Ti2Si3C3Sn2 (P3m1)

This crystal was derived from Ge2Si3C3Sn2 (P3m1; itself made from SiC by substitution) by replacing Ge by Pb, then replacing Pb by Ti.

VASP relaxed the cell in rev-vdW-DF2, with PBE PAW potentials (C, Si, Ti_sv, Sn_d), a 520 eV cutoff, Gaussian smearing of 0.1 eV. That geometry also served for LDA (GPAW).

Computing times, on virtual CPUs of a shared server
Method | k-points | One run
rev-vdW-DF2 (VASP) | 11×11×2 | not given
LDA (GPAW) | 11×11×2 | 10 min on 2 CPUs
One run is the wall time to compute the 10-atom cell from scratch, at fixed geometry with those k-points, plus any analysis of its bands, orbitals and charges, which differs between methods.

A machine-learned potential finds that this structure, once disturbed, distorts and gains at least 190 meV per atom. The density of states is a broadened average over interpolated bands, and can be 20% or more from the value at the Fermi level itself. The formation energy's elemental references include diamond-cubic C. The spins were started parallel, and another order may lie lower.

The crystal is trigonal, P3m1 (No. 156), with a = 3.150 Å, c = 17.972 Å. Its sites are C 1b (1/3, 2/3, 0.9736), 1c (2/3, 1/3, 0.1133), 1b (1/3, 2/3, 0.5422); Si 1b (1/3, 2/3, 0.8693), 1c (2/3, 1/3, 0.0088), 1a (0, 0, 0.1502); Ti 1a (0, 0, 0.2992), 1c (2/3, 1/3, 0.7632); Sn 1b (1/3, 2/3, 0.4248), 1c (2/3, 1/3, 0.6054).

Property | rev-vdW-DF2 | LDA
Formation energy (eV/atom) | 0.318 | n/a
Spin moment per atom (μB) | 0.08 | 0.06
Volume per atom (Å³) | 15.44 | n/a
Density of states at E_F (states/eV per atom) | 0.56 | 0.63

It has no band gap in rev-vdW-DF2, and the states at the Fermi level are mainly Ti d.

In rev-vdW-DF2 it is unstable against its elements.